Relaxed structures: IrCo

Biaxial strain was applied to IrCo in the (0001) plane. Positive strain is tensile. Indices refer to the conventional cell of the ordered crystal (R-3m). On the cubic axes of the simpler crystal in which Co and Ir aren't told apart, (0001) is of the type {111}. The atoms and the rest of the lattice relaxed, so that the only stress is the imposed one.

IrCo (R-3m), -1% biaxial strain in the (0001) plane, spin-polarized, relaxed in PBEsol (VASP):
{"group": "R-3m", "cell": {"a": 2.609, "c": 12.478}, "sites": [["Co", "3b", 0, 0, 0.5], ["Ir", "3a", 0, 0, 0]]}

IrCo (R-3m), -0.5% biaxial strain in the (0001) plane, spin-polarized, relaxed in PBEsol (VASP):
{"group": "R-3m", "cell": {"a": 2.622, "c": 12.447}, "sites": [["Co", "3b", 0, 0, 0.5], ["Ir", "3a", 0, 0, 0]]}

IrCo (R-3m), +0.5% biaxial strain in the (0001) plane, spin-polarized, relaxed in PBEsol (VASP):
{"group": "R-3m", "cell": {"a": 2.648, "c": 12.386}, "sites": [["Co", "3b", 0, 0, 0.5], ["Ir", "3a", 0, 0, 0]]}

IrCo (R-3m), +1% biaxial strain in the (0001) plane, spin-polarized, relaxed in PBEsol (VASP):
{"group": "R-3m", "cell": {"a": 2.661, "c": 12.356}, "sites": [["Co", "3b", 0, 0, 0.5], ["Ir", "3a", 0, 0, 0]]}

IrCo (R-3m), +1% biaxial strain in the (0001) plane, other dimensions held, spin-polarized, relaxed in PBEsol (VASP):
{"group": "R-3m", "cell": {"a": 2.661, "c": 12.417}, "sites": [["Co", "3b", 0, 0, 0.5], ["Ir", "3a", 0, 0, 0]]}
